Computed properties of BaCa2Al2Ga2 (R-3m)

BaCa2Al2Ga2 was built from BaCa2Zn2Ga2 (R-3m) by replacing Zn by Al.

How was it computed?
VASP relaxed the cell in r2SCAN, with PBE PAW potentials (Al, Ca_sv, Ga_d, Ba_sv_GW), a 520 eV cutoff, Gaussian smearing of 0.1 eV. A copy was also relaxed with PBEsol (VASP) and the machine-learned potential PET-OMat-S.

Computing times, on virtual CPUs of a shared Intel Xeon server
Method | k-points | One run
r2SCAN (VASP) | 10×10×10 | 3.8 min on 12 CPUs
PBEsol (VASP) | 10×10×10 | 4.8 min on 2 CPUs
SCAN+rVV10 (VASP) | 10×10×10 | 9.9 min on 6 CPUs
PET-OMat-S | n/a | under 1 s on 1 CPU
One run is the wall time to compute the 7-atom cell from scratch, at fixed geometry with those k-points, plus any analysis of its bands, orbitals and charges, which differs between methods.

The density of states is a broadened average over interpolated bands, and can be 20% or more from the value at the Fermi level itself.

Where are the atoms?
Trigonal, R-3m (No. 166, hexagonal axes), with a = 4.560 Å, c = 31.816 Å
Ca 6c (0, 0, 0.1325)
Al 6c (0, 0, 0.4116)
Ga 6c (0, 0, 0.2475)
Ba 3a (0, 0, 0)

What does the calculation predict?
Property | r2SCAN | PBEsol | PET-OMat-S
Formation energy (eV/atom) | −0.382 | −0.329 | −0.309
Volume per atom (Å³) | 27.28 | 26.38 | 27.78
Bulk modulus (GPa) | n/a | n/a | 32
Density of states at E_F (states/eV per atom) | 0.47 | 0.56 | n/a

It has no band gap in r2SCAN.

What is known of its stability?
At 0 K, PET-OMat-S finds no imaginary vibration in a supercell of 28 atoms.